Relaxed structures: LiLaNBr

In LiLaNBr, every Br atom was replaced by Cl or I. Each began in the structure of LiLaNBr, and the atoms and the lattice relaxed within its symmetry.

LiLaNBr (R3m), relaxed in r2SCAN (VASP):
{"group": "R3m", "cell": {"a": 3.889, "c": 19.709}, "sites": [["Br", "3a", 0, 0, 0.2696], ["La", "3a", 0, 0, 0.4655], ["Li", "3a", 0, 0, 0.9998], ["N", "3a", 0, 0, 0.0969]]}

LiLaNBr (R3m), relaxed in AM05 (SIESTA):
{"group": "R3m", "cell": {"a": 3.879, "c": 19.98}, "sites": [["Br", "3a", 0, 0, 0.734], ["La", "3a", 0, 0, 0.5325], ["Li", "3a", 0, 0, 0.9995], ["N", "3a", 0, 0, 0.9021]]}

LiLaNCl (R3m), relaxed in r2SCAN (VASP):
{"group": "R3m", "cell": {"a": 3.824, "c": 18.992}, "sites": [["Cl", "3a", 0, 0, 0.729], ["La", "3a", 0, 0, 0.5311], ["Li", "3a", 0, 0, 0.0044], ["N", "3a", 0, 0, 0.9035]]}

LiLaNCl (R3m), relaxed in AM05 (SIESTA):
{"group": "R3m", "cell": {"a": 3.82, "c": 19.265}, "sites": [["Cl", "3a", 0, 0, 0.2675], ["La", "3a", 0, 0, 0.4707], ["Li", "3a", 0, 0, 0.9962], ["N", "3a", 0, 0, 0.0974]]}

LiLaNI (R3m), relaxed in r2SCAN (VASP):
{"group": "R3m", "cell": {"a": 3.992, "c": 20.779}, "sites": [["I", "3a", 0, 0, 0.7326], ["La", "3a", 0, 0, 0.539], ["Li", "3a", 0, 0, 0.9942], ["N", "3a", 0, 0, 0.9023]]}

LiLaNI (R3m), relaxed in AM05 (SIESTA):
{"group": "R3m", "cell": {"a": 3.97, "c": 21.041}, "sites": [["I", "3a", 0, 0, 0.7363], ["La", "3a", 0, 0, 0.5369], ["Li", "3a", 0, 0, 0.9936], ["N", "3a", 0, 0, 0.9014]]}

LiLaNI (R3m), held on the lattice of LiLaNBr, relaxed in PBEsol (VASP):
{"group": "R3m", "cell": {"a": 3.843, "c": 19.601}, "sites": [["I", "3a", 0, 0, 0.2661], ["La", "3a", 0, 0, 0.4646], ["Li", "3a", 0, 0, 0.0038], ["N", "3a", 0, 0, 0.0975]]}

LiLaNI (R3m), held on the lattice of LiLaNBr, relaxed in r2SCAN (VASP):
{"group": "R3m", "cell": {"a": 3.89, "c": 19.699}, "sites": [["I", "3a", 0, 0, 0.268], ["La", "3a", 0, 0, 0.4633], ["Li", "3a", 0, 0, 0.0034], ["N", "3a", 0, 0, 0.0972]]}

LiLaNI (R3m), held on the lattice of LiLaNBr, relaxed in AM05 (SIESTA):
{"group": "R3m", "cell": {"a": 3.879, "c": 19.982}, "sites": [["I", "3a", 0, 0, 0.7349], ["La", "3a", 0, 0, 0.5353], ["Li", "3a", 0, 0, 0.9958], ["N", "3a", 0, 0, 0.9021]]}
